Relaxed structures: Ti2TaCu3

In Ti2TaCu3, every Ta atom was replaced by V, Nb or Mo. Each began in the structure of Ti2TaCu3, and the atoms and the lattice relaxed within its symmetry.

Ti2VCu3 (P3m1), held on the lattice of Ti2TaCu3, relaxed in LDA:
{"group": "P3m1", "cell": {"a": 2.694, "c": 13.201}, "sites": [["Cu", "1a", 0, 0, 0.5866], ["Cu", "1a", 0, 0, 0.9253], ["Cu", "1c", "2/3", "1/3", 0.078], ["Ti", "1c", "2/3", "1/3", 0.4152], ["Ti", "1c", "2/3", "1/3", 0.7579], ["V", "1a", 0, 0, 0.237]]}
